Relaxed structures: Al2O3

In Al2O3, every Al atom was replaced by Ga, In or Lu. Each began in the structure of Al2O3, and the atoms and the lattice relaxed within its symmetry.

Al2O3 (Cmcm), unstable to distortion according to a learned potential, relaxed in r2SCAN (VASP):
{"group": "Cmcm", "cell": {"a": 2.647, "b": 8.842, "c": 6.961}, "sites": [["Al", "4a", 0, 0, 0], ["Al", "4c", 0, 0.2456, 0.75], ["O", "4c", 0, 0.1065, 0.25], ["O", "8f", 0, 0.3654, 0.0781]]}

Al2O3 (Cmcm), unstable to distortion according to a learned potential, relaxed in PBEsol (VASP):
{"group": "Cmcm", "cell": {"a": 2.665, "b": 8.876, "c": 6.921}, "sites": [["Al", "4a", 0, 0, 0], ["Al", "4c", 0, 0.2475, 0.75], ["O", "4c", 0, 0.1045, 0.25], ["O", "8f", 0, 0.364, 0.0765]]}

Ga2O3 (Cmcm), unstable to distortion according to a learned potential, relaxed in r2SCAN (VASP):
{"group": "Cmcm", "cell": {"a": 2.782, "b": 9.265, "c": 7.193}, "sites": [["Ga", "4a", 0, 0, 0], ["Ga", "4c", 0, 0.247, 0.75], ["O", "4c", 0, 0.106, 0.25], ["O", "8f", 0, 0.3627, 0.0758]]}

In2O3 (Cmcm), unstable to distortion according to a learned potential, relaxed in r2SCAN (VASP):
{"group": "Cmcm", "cell": {"a": 3.089, "b": 10.257, "c": 7.53}, "sites": [["In", "4a", 0, 0, 0], ["In", "4c", 0, 0.2506, 0.75], ["O", "4c", 0, 0.1024, 0.25], ["O", "8f", 0, 0.3575, 0.0714]]}

In2O3 (Cmcm), unstable to distortion according to a learned potential, relaxed in PBEsol (VASP):
{"group": "Cmcm", "cell": {"a": 3.091, "b": 10.263, "c": 7.493}, "sites": [["In", "4a", 0, 0, 0], ["In", "4c", 0, 0.2508, 0.75], ["O", "4c", 0, 0.1024, 0.25], ["O", "8f", 0, 0.3568, 0.0702]]}

Lu2O3 (Cmcm), unstable to distortion according to a learned potential, relaxed in r2SCAN (VASP):
{"group": "Cmcm", "cell": {"a": 3.173, "b": 10.492, "c": 7.593}, "sites": [["Lu", "4a", 0, 0, 0], ["Lu", "4c", 0, 0.2544, 0.75], ["O", "4c", 0, 0.102, 0.25], ["O", "8f", 0, 0.3585, 0.0714]]}

Lu2O3 (Cmcm), unstable to distortion according to a learned potential, relaxed in PBEsol (VASP):
{"group": "Cmcm", "cell": {"a": 3.159, "b": 10.433, "c": 7.552}, "sites": [["Lu", "4a", 0, 0, 0], ["Lu", "4c", 0, 0.2545, 0.75], ["O", "4c", 0, 0.1021, 0.25], ["O", "8f", 0, 0.3584, 0.0715]]}

Ga2O3 (Cmcm), held on the lattice of Al2O3, relaxed in r2SCAN (VASP):
{"group": "Cmcm", "cell": {"a": 2.647, "b": 8.842, "c": 6.96}, "sites": [["Ga", "4a", 0, 0, 0], ["Ga", "4c", 0, 0.2471, 0.75], ["O", "4c", 0, 0.0977, 0.25], ["O", "8f", 0, 0.3574, 0.0754]]}

Ga2O3 (Cmcm), held on the lattice of Al2O3, relaxed in PBEsol (VASP):
{"group": "Cmcm", "cell": {"a": 2.665, "b": 8.876, "c": 6.921}, "sites": [["Ga", "4a", 0, 0, 0], ["Ga", "4c", 0, 0.2482, 0.75], ["O", "4c", 0, 0.0976, 0.25], ["O", "8f", 0, 0.3569, 0.0739]]}
